Relaxed structures: Au3Bi

Films of Au3Bi with (100) faces were cut to different thicknesses. Each has the bulk's composition, and bare surfaces. The in-plane lattice was held at the bulk's, and all atoms relaxed.

Au3Bi (Pmmn), relaxed in PBE (Quantum ESPRESSO):
{"group": "Pmmn", "origin": 2, "cell": {"a": 4.647, "b": 5.967, "c": 6.164}, "sites": [["Au", "2b", 0.25, 0.75, 0.2647], ["Au", "4e", 0.25, 0.5031, 0.8552], ["Bi", "2a", 0.25, 0.25, 0.3914]]}

The (100) surface of Au3Bi (Pmmn), 4.6 Å film, relaxed in PBE (Quantum ESPRESSO):
8
Lattice="5.9663 0 0 0 6.1638 0 0 0 15.3193" pbc="T T F"
Au 1.524 5.199 6.322
Au 4.442 5.199 6.322
Au 2.983 1.399 6.563
Bi 0 2.607 6.788
Bi 2.983 3.557 8.531
Au 0 4.764 8.756
Au 1.459 0.965 8.997
Au 4.508 0.965 8.997

The (100) surface of Au3Bi (Pmmn), 7.0 Å film, relaxed in PBE (Quantum ESPRESSO):
12
Lattice="5.9663 0 0 0 6.1638 0 0 0 17.6386" pbc="T T F"
Bi 0 2.472 6.259
Au 2.983 1.456 6.518
Au 1.423 5.313 6.765
Au 4.544 5.313 6.765
Au 1.374 1.209 8.819
Au 4.592 1.209 8.819
Bi 2.983 3.833 8.819
Au 0 3.895 8.819
Au 1.423 5.313 10.873
Au 4.544 5.313 10.873
Au 2.983 1.456 11.121
Bi 0 2.472 11.38

The (100) surface of Au3Bi (Pmmn), 9.3 Å film, relaxed in PBE (Quantum ESPRESSO):
16
Lattice="5.9663 0 0 0 6.1638 0 0 0 19.9579" pbc="T T F"
Au 2.983 1.48 6.534
Au 1.437 5.334 6.523
Au 4.529 5.334 6.523
Bi 0 2.312 6.631
Bi 2.983 3.709 8.507
Au 0 4.419 8.806
Au 1.409 0.998 8.959
Au 4.557 0.998 8.959
Au 1.574 5.165 10.999
Au 4.393 5.165 10.999
Au 2.983 1.745 11.152
Bi 0 2.455 11.451
Bi 2.983 3.852 13.326
Au 1.546 0.83 13.435
Au 4.42 0.83 13.435
Au 0 4.684 13.424
